Cd3PtGa3Ge2 (P-62m)

This crystal was built from Mg3PtGa3Ge2 (P-62m) by replacing Mg by Cd.

Method
r2SCAN: meta-GGA DFT (VASP), gave the structure
PET-MAD-S 1.6: machine-learned potential, relaxed for itself
SCAN+rVV10: meta-GGA DFT (VASP), relaxed for itself

Computing times, on virtual CPUs of a shared Intel Xeon server
Method | k-points | One run
r2SCAN (VASP) | 5×5×8 | not given
r2SCAN (GPAW) | 5×5×8 | 2.6 min on 4 CPUs
r2SCAN+rVV10 (VASP) | 5×5×8 | not given
SCAN+rVV10 (VASP) | 5×5×8 | not given
PET-MAD-S 1.6 | n/a | under 1 s on 1 CPU
One run is the wall time to compute the 9-atom cell from scratch, at fixed geometry with those k-points, plus any analysis of its bands, orbitals and charges, which differs between methods.

SCAN+rVV10 is the meta-GGA SCAN with nonlocal correlation for dispersion forces. The density of states is a broadened average over interpolated bands, and can be 20% or more from the value at the Fermi level itself.

Properties
Property | Method and value
Formation energy (eV/atom) | r2SCAN gives −0.043, PET-MAD-S 1.6 gives −0.060, SCAN+rVV10 gives −0.084
Volume per atom (Å³) | r2SCAN gives 19.08, PET-MAD-S 1.6 gives 18.87, SCAN+rVV10 gives 18.58
Bulk modulus (GPa) | PET-MAD-S 1.6 gives 74
Density of states at E_F (states/eV per atom) | r2SCAN gives 0.38, SCAN+rVV10 gives 0.41

It has no band gap in r2SCAN. With 7×7×10 k-points in place of 5×5×8, r2SCAN gives a density of states at E_F of 0.33 states/eV per atom. mBEEF in the program VASP has no result, as its relaxation didn't settle in 14 steps.

Stability
At 0 K, PET-MAD-S 1.6 finds no imaginary vibration in a supercell of 72 atoms.

Structure
{"space_group": "P-62m (No. 189)", "abc_angstrom": [6.979, 6.979, 4.071], "angles": [90, 90, 120], "sites": [["Cd", "3f", 0, 0.6029, 0], ["Ga", "3g", 0, 0.246, 0.5], ["Ge", "2d", 0.3333, 0.6667, 0.5], ["Pt", "1a", 0, 0, 0]]}